Relaxed structures: HfZrS4

In a sheet of HfZrS4, every S atom was replaced by O or Se. Each began in the structure of HfZrS4, and the atoms and the in-plane lattice relaxed within its symmetry.

A sheet of HfZrO4, relaxed in PBEsol (Quantum ESPRESSO):
6
Lattice="5.5949 0 0 0 3.2297 0 0 0 15.4159" pbc="T T F"
O 1.853 0 6.749
O 4.674 1.615 6.746
Hf 0 0 7.708
Zr 2.797 1.615 7.708
O 3.742 0 8.667
O 0.921 1.615 8.669

A sheet of HfZrSe4, held on the lattice of HfZrS4, relaxed in PBEsol (Quantum ESPRESSO):
6
Lattice="6.2598 0 0 0 3.615 0 0 0 15.9209" pbc="T T F"
Se 2.072 0 6.331
Se 5.23 1.807 6.338
Hf 0 0 7.96
Zr 3.13 1.807 7.96
Se 4.188 0 9.589
Se 1.029 1.807 9.583
